Magnetic moments of LiFe6P4 (P-6m2)

The starting structure is Materials Project mp-758594.

VASP relaxed the atoms and the lattice in PBE, with PBE PAW potentials (Li_sv, P, Fe_pv), a 520 eV cutoff, Gaussian smearing of 0.1 eV and 5×5×9 k-points along the computed cell's own vectors. The spins are collinear and spin–orbit coupling is left out, so no moment has an orbital part. An atom's moment is the part within a sphere round it, so the atoms' moments needn't add up to the cell's. In a test, such moments on V to Ni lay typically 0.2 to 0.4 μB from measured ordered moments. In a test, a search of spin orders like the one below ended with antiparallel spins for three in four known antiferromagnets, and with parallel ones for seven in eight ferromagnets.

Computing times, on virtual CPUs of a shared Intel Xeon server
Method | k-points | Work | Runs | Total CPU time
PBE (VASP) | 5×5×9 | 1 cell of 11 atoms, relaxed | 7 | 4.7 h
A total includes any relaxation, mostly from another method's geometry, and further runs for band edges, spin states, other properties or references, whose cells and meshes can differ.

The PBE formation energy is against the pure elements, each relaxed by the same method, and has no fitted corrections. In a test on known compounds, such values lay typically 0.05 eV per atom from measured enthalpies, and over 0.18 in one case of ten. It doesn't show whether the crystal is stable against other compounds.

The crystal is hexagonal, P-6m2 (No. 187), with a = 6.788 Å, c = 3.127 Å. These and the sites are of the conventional cell, and the computed one has 11 atoms.

Element | Site | Position | Spin moment in PBE (μB)
Li | 1e | 2/3, 1/3, 0 | 0.00
P | 1a | 0, 0, 0 | −0.04
P | 3k | 0.0220, 0.5110, 1/2 | −0.06
Fe | 3k | 0.2709, 0.1355, 1/2 | 0.62
Fe | 3j | 0.2045, 0.4090, 0 | 1.40

Property | Method and value
Net spin moment of the 11-atom cell | PBE gives 5.69 μB
Formation energy | PBE gives −0.545 eV/atom
Volume | PBE gives 11.34 Å³ per atom

In PBE the state given has parallel spins, and no gap or one of under 0.1 eV. Its spins started with sizes of 3 μB on Fe. The crystal was first relaxed from a start with parallel spins, and two other patterns of signs were then tried at that geometry. The first state is the one given. The nearest other had antiparallel spins that cancel, and lay within 1 meV per atom of Fe of it, above or below. So small a difference leaves the true order open. The relaxation kept the symmetry of the atoms and their starting spins. Any distortions of under 0.02 Å were then averaged out.